Relaxed structures: ZrSSe

In ZrSSe, one Se atom in 9 was replaced by As, Sb or Bi. All runs used one cell of 27 atoms, in which the atoms and the lattice relaxed.

As substituting for Se in ZrSSe (P3m1), 1 in 9, relaxed in PBE+D3(BJ) (VASP):
{"group": "R3m", "cell": {"a": 11.031, "c": 17.495}, "sites": [["As", "3a", 0, 0, 0.7974], ["S", "9b", 0.1097, 0.5549, 0.6412], ["S", "9b", 0.1104, 0.2209, 0.6413], ["S", "9b", 0.111, 0.5555, 0.974], ["Se", "3a", 0, 0, 0.1322], ["Se", "3a", 0, 0, 0.4657], ["Se", "18c", 0.0005, 0.3334, 0.799], ["Zr", "9b", 0.2203, 0.1102, 0.8936], ["Zr", "9b", 0.222, 0.111, 0.2267], ["Zr", "9b", 0.2222, 0.4444, 0.2268]]}

Sb substituting for Se in ZrSSe (P3m1), 1 in 9, relaxed in PBE+D3(BJ) (VASP):
{"group": "R3m", "cell": {"a": 11.012, "c": 17.738}, "sites": [["S", "9b", 0.1085, 0.2171, 0.6405], ["S", "9b", 0.109, 0.5545, 0.9732], ["S", "9b", 0.1092, 0.5546, 0.6418], ["Sb", "3a", 0, 0, 0.7837], ["Se", "3a", 0, 0, 0.1339], ["Se", "3a", 0, 0, 0.4648], ["Se", "18c", 0.0012, 0.3308, 0.8001], ["Zr", "9b", 0.2206, 0.4412, 0.5652], ["Zr", "9b", 0.2213, 0.1106, 0.2275], ["Zr", "9b", 0.2221, 0.4442, 0.2242]]}

Bi substituting for Se in ZrSSe (P3m1), 1 in 9, relaxed in PBE+D3(BJ) (VASP):
{"group": "R3m", "cell": {"a": 11.006, "c": 17.929}, "sites": [["Bi", "3a", 0, 0, 0.7794], ["S", "9b", 0.1076, 0.2152, 0.6391], ["S", "9b", 0.1077, 0.5539, 0.9723], ["S", "9b", 0.1086, 0.5543, 0.6423], ["Se", "3a", 0, 0, 0.135], ["Se", "3a", 0, 0, 0.4641], ["Se", "18c", 0.0017, 0.3288, 0.8011], ["Zr", "9b", 0.2198, 0.4397, 0.5678], ["Zr", "9b", 0.2208, 0.1104, 0.2277], ["Zr", "9b", 0.222, 0.4441, 0.2224]]}
